Crystal record: Mn4P2O9 (Pnma)

This crystal was modelled from Ni4P2O9 (Pnma) by replacing Ni by Mn.

Method
We optimised the atoms and lattice with plane-wave r2SCAN in our DFT code, keeping the symmetry. We then ran the hybrid HSE06 (VASP) on the result. For comparison we relaxed it with PBEsol (our DFT code).

Computing times, on virtual CPUs of a shared AMD EPYC server
Method | k-points | One run
r2SCAN (our DFT code) | 4×5×3 | 2.4 min on 16 CPUs
PBEsol (our DFT code) | 4×5×3 | 2.5 min on 12 CPUs
r2SCAN+rVV10 (our DFT code) | 4×5×3 | 1.9 min on 16 CPUs
HSE06 (VASP) | 2×3×2 | not given
One run is the wall time to compute the 60-atom cell from scratch, at fixed geometry with those k-points, plus any analysis of its bands, orbitals and charges, which differs between methods.

The formation energy's elemental references include antiferromagnetic fcc Mn and orthorhombic P. The spins were started parallel, and another order may lie lower.

Properties
Property | Method and value
Band gap (eV) | r2SCAN gives 1.59, HSE06 gives 3.11, PBEsol gives 0.83
Formation energy (eV/atom) | r2SCAN gives −2.237, PBEsol gives −1.796
Spin moment per atom (μB) | r2SCAN gives 1.33, HSE06 gives 1.33, PBEsol gives 1.33
Volume per atom (Å³) | r2SCAN gives 12.82, PBEsol gives 12.69
Bulk modulus (GPa) | PBEsol gives 85

In r2SCAN the valence edge is mainly Mn d and O p.

Stability
At 0 K, r2SCAN finds no imaginary vibration at the zone centre.

Structure
The crystal is orthorhombic, Pnma (No. 62), with a = 8.786 Å, b = 6.428 Å, c = 13.622 Å. Its sites are O 8d (0.100, 0.551, 0.3813), 4c (0.386, 1/4, 0.0397), 4c (0.418, 1/4, 0.2441), 8d (0.109, 0.053, 0.1541), 4c (0.396, 1/4, 0.4271), 4c (0.162, 1/4, 0.9219), 4c (0.199, 1/4, 0.5804); P 4c (0.011, 1/4, 0.1580), 4c (0.166, 3/4, 0.4292); Mn 4c (0.064, 3/4, 0.0833), 4c (0.157, 1/4, 0.4315), 8d (0.357, 0.010, 0.1498).